Relaxed structures: La4Ag5Au

In La4Ag5Au, every Au atom was replaced by Cu or Zn. Each began in the structure of La4Ag5Au, and the atoms and the lattice relaxed within its symmetry.

La4Ag5Au (Amm2), relaxed in r2SCAN (our DFT code):
{"group": "Amm2", "cell": {"a": 4.778, "b": 3.803, "c": 28.894}, "sites": [["Ag", "2a", 0, 0, 0.3285], ["Ag", "2a", 0, 0, 0.6185], ["Ag", "2b", 0.5, 0, 0.3818], ["Ag", "2b", 0.5, 0, 0.4757], ["Ag", "2b", 0.5, 0, 0.6717], ["Au", "2a", 0, 0, 0.5233], ["La", "2a", 0, 0, 0.2056], ["La", "2a", 0, 0, 0.9315], ["La", "2b", 0.5, 0, 0.0685], ["La", "2b", 0.5, 0, 0.7947]]}

La4Ag5Au (Amm2), relaxed in PBEsol (our DFT code):
{"group": "Amm2", "cell": {"a": 4.746, "b": 3.681, "c": 28.488}, "sites": [["Ag", "2a", 0, 0, 0.3284], ["Ag", "2a", 0, 0, 0.5242], ["Ag", "2a", 0, 0, 0.6187], ["Ag", "2b", 0.5, 0, 0.381], ["Ag", "2b", 0.5, 0, 0.6713], ["Au", "2b", 0.5, 0, 0.4766], ["La", "2a", 0, 0, 0.2071], ["La", "2a", 0, 0, 0.9306], ["La", "2b", 0.5, 0, 0.0693], ["La", "2b", 0.5, 0, 0.7927]]}

La4Ag5Au (Amm2), relaxed in optPBE-vdW (VASP):
{"group": "Amm2", "cell": {"a": 4.831, "b": 3.798, "c": 29.081}, "sites": [["Ag", "2a", 0, 0, 0.3272], ["Ag", "2a", 0, 0, 0.5244], ["Ag", "2a", 0, 0, 0.6186], ["Ag", "2b", 0.5, 0, 0.381], ["Ag", "2b", 0.5, 0, 0.6726], ["Au", "2b", 0.5, 0, 0.4766], ["La", "2a", 0, 0, 0.2068], ["La", "2a", 0, 0, 0.9309], ["La", "2b", 0.5, 0, 0.0691], ["La", "2b", 0.5, 0, 0.7929]]}

La4Ag5Au (Amm2), relaxed in r2SCAN+SOC (our DFT code):
{"group": "Amm2", "cell": {"a": 4.765, "b": 3.809, "c": 28.904}, "sites": [["Ag", "2a", 0, 0, 0.3282], ["Ag", "2a", 0, 0, 0.5243], ["Ag", "2a", 0, 0, 0.618], ["Ag", "2b", 0.5, 0, 0.3817], ["Ag", "2b", 0.5, 0, 0.6715], ["Au", "2b", 0.5, 0, 0.4766], ["La", "2a", 0, 0, 0.2051], ["La", "2a", 0, 0, 0.932], ["La", "2b", 0.5, 0, 0.0679], ["La", "2b", 0.5, 0, 0.7946]]}

La4Ag5Au (Amm2), relaxed in HISS (our DFT code):
{"group": "Amm2", "cell": {"a": 4.857, "b": 3.801, "c": 29.131}, "sites": [["Ag", "2a", 0, 0, 0.3294], ["Ag", "2a", 0, 0, 0.5236], ["Ag", "2a", 0, 0, 0.6176], ["Ag", "2b", 0.5, 0, 0.3824], ["Ag", "2b", 0.5, 0, 0.6703], ["Au", "2b", 0.5, 0, 0.4773], ["La", "2a", 0, 0, 0.2048], ["La", "2a", 0, 0, 0.932], ["La", "2b", 0.5, 0, 0.0677], ["La", "2b", 0.5, 0, 0.7949]]}

La4Ag5Au (Amm2), relaxed in HSE06 (our DFT code):
{"group": "Amm2", "cell": {"a": 4.846, "b": 3.785, "c": 29.034}, "sites": [["Ag", "2a", 0, 0, 0.3292], ["Ag", "2a", 0, 0, 0.618], ["Ag", "2b", 0.5, 0, 0.3822], ["Ag", "2b", 0.5, 0, 0.4763], ["Ag", "2b", 0.5, 0, 0.6711], ["Au", "2a", 0, 0, 0.5228], ["La", "2a", 0, 0, 0.2054], ["La", "2a", 0, 0, 0.932], ["La", "2b", 0.5, 0, 0.0682], ["La", "2b", 0.5, 0, 0.7948]]}

La4CuAg5 (Amm2), relaxed in PBEsol (our DFT code):
{"group": "Amm2", "cell": {"a": 4.702, "b": 3.7, "c": 28.034}, "sites": [["Ag", "2a", 0, 0, 0.33], ["Ag", "2a", 0, 0, 0.5198], ["Ag", "2a", 0, 0, 0.6167], ["Ag", "2b", 0.5, 0, 0.3856], ["Ag", "2b", 0.5, 0, 0.6707], ["Cu", "2b", 0.5, 0, 0.478], ["La", "2a", 0, 0, 0.2071], ["La", "2a", 0, 0, 0.9305], ["La", "2b", 0.5, 0, 0.0674], ["La", "2b", 0.5, 0, 0.7943]]}

La4ZnAg5 (Amm2), relaxed in PBEsol (our DFT code):
{"group": "Amm2", "cell": {"a": 4.738, "b": 3.649, "c": 28.39}, "sites": [["Ag", "2a", 0, 0, 0.3296], ["Ag", "2a", 0, 0, 0.5201], ["Ag", "2a", 0, 0, 0.617], ["Ag", "2b", 0.5, 0, 0.3846], ["Ag", "2b", 0.5, 0, 0.6712], ["La", "2a", 0, 0, 0.2074], ["La", "2a", 0, 0, 0.928], ["La", "2b", 0.5, 0, 0.0712], ["La", "2b", 0.5, 0, 0.7936], ["Zn", "2b", 0.5, 0, 0.4775]]}

La4ZnAg5 (Amm2), relaxed in optPBE-vdW (VASP):
{"group": "Amm2", "cell": {"a": 4.828, "b": 3.784, "c": 28.877}, "sites": [["Ag", "2a", 0, 0, 0.3274], ["Ag", "2a", 0, 0, 0.6153], ["Ag", "2b", 0.5, 0, 0.3831], ["Ag", "2b", 0.5, 0, 0.4801], ["Ag", "2b", 0.5, 0, 0.6718], ["La", "2a", 0, 0, 0.206], ["La", "2a", 0, 0, 0.9288], ["La", "2b", 0.5, 0, 0.0722], ["La", "2b", 0.5, 0, 0.7929], ["Zn", "2a", 0, 0, 0.5223]]}

La4ZnAg5 (Amm2), relaxed in r2SCAN+SOC (our DFT code):
{"group": "Amm2", "cell": {"a": 4.761, "b": 3.802, "c": 28.689}, "sites": [["Ag", "2a", 0, 0, 0.3292], ["Ag", "2a", 0, 0, 0.5199], ["Ag", "2a", 0, 0, 0.6163], ["Ag", "2b", 0.5, 0, 0.3853], ["Ag", "2b", 0.5, 0, 0.6716], ["La", "2a", 0, 0, 0.2051], ["La", "2a", 0, 0, 0.9288], ["La", "2b", 0.5, 0, 0.0702], ["La", "2b", 0.5, 0, 0.7959], ["Zn", "2b", 0.5, 0, 0.4776]]}

La4ZnAg5 (Amm2), relaxed in HISS (our DFT code):
{"group": "Amm2", "cell": {"a": 4.837, "b": 3.784, "c": 29.124}, "sites": [["Ag", "2a", 0, 0, 0.3293], ["Ag", "2a", 0, 0, 0.6145], ["Ag", "2b", 0.5, 0, 0.3839], ["Ag", "2b", 0.5, 0, 0.4801], ["Ag", "2b", 0.5, 0, 0.6701], ["La", "2a", 0, 0, 0.2037], ["La", "2a", 0, 0, 0.9297], ["La", "2b", 0.5, 0, 0.0713], ["La", "2b", 0.5, 0, 0.7951], ["Zn", "2a", 0, 0, 0.5223]]}

La4ZnAg5 (Amm2), relaxed in HSE06 (our DFT code):
{"group": "Amm2", "cell": {"a": 4.831, "b": 3.763, "c": 29.025}, "sites": [["Ag", "2a", 0, 0, 0.3289], ["Ag", "2a", 0, 0, 0.6148], ["Ag", "2b", 0.5, 0, 0.3836], ["Ag", "2b", 0.5, 0, 0.4801], ["Ag", "2b", 0.5, 0, 0.6704], ["La", "2a", 0, 0, 0.2042], ["La", "2a", 0, 0, 0.9292], ["La", "2b", 0.5, 0, 0.0717], ["La", "2b", 0.5, 0, 0.7946], ["Zn", "2a", 0, 0, 0.5223]]}
